Relaxed structures: Ba3Mg4Au4

In Ba3Mg4Au4, a fraction x of the Mg atoms was replaced by Cd. Every composition used one cell of 11 atoms with 4 of these sites, and the atoms and the lattice relaxed.

Ba3Mg4Au4 (Immm), relaxed in PBEsol (GPAW):
{"group": "Immm", "cell": {"a": 4.44, "b": 8.363, "c": 15.602}, "sites": [["Au", "4h", 0, 0.2102, 0.5], ["Au", "4i", 0, 0, 0.2242], ["Ba", "2a", 0, 0, 0], ["Ba", "4j", 0, 0.5, 0.1169], ["Mg", "8l", 0, 0.3098, 0.3213]]}

Ba3Mg2Cd2Au4 (Imm2), relaxed in PBEsol (GPAW):
{"group": "Imm2", "cell": {"a": 4.543, "b": 15.508, "c": 8.174}, "sites": [["Au", "2b", 0, 0.5, 0.2051], ["Au", "2b", 0, 0.5, 0.8012], ["Au", "4d", 0, 0.2222, 0.9953], ["Ba", "2a", 0, 0, 0.005], ["Ba", "4d", 0, 0.1204, 0.4982], ["Cd", "4d", 0, 0.3232, 0.6905], ["Mg", "4d", 0, 0.3217, 0.3104]]}

Ba3MgCd3Au4 (Cm), relaxed in PBEsol (GPAW):
{"group": "Cm", "cell": {"a": 17.468, "b": 4.583, "c": 8.101, "beta": 117.37}, "sites": [["Au", "2a", 0.0051, 0.5, 0.3071], ["Au", "2a", 0.2193, 0, 0.2258], ["Au", "2a", 0.2766, 0.5, 0.7743], ["Au", "2a", 0.499, 0, 0.6938], ["Ba", "2a", 0.1234, 0, 0.6316], ["Ba", "2a", 0.378, 0.5, 0.3715], ["Ba", "2a", 0.4974, 0.5, 0.9951], ["Cd", "2a", 0.1739, 0.5, 0.9871], ["Cd", "2a", 0.3234, 0, 0.629], ["Cd", "2a", 0.3262, 0, 0.0152], ["Mg", "2a", 0.1778, 0.5, 0.3695]]}

Ba3Cd4Au4 (Immm), relaxed in PBEsol (GPAW):
{"group": "Immm", "cell": {"a": 4.624, "b": 8.021, "c": 15.538}, "sites": [["Au", "4h", 0, 0.1915, 0.5], ["Au", "4i", 0, 0, 0.2206], ["Ba", "2a", 0, 0, 0], ["Ba", "4j", 0, 0.5, 0.1249], ["Cd", "8l", 0, 0.3095, 0.3263]]}
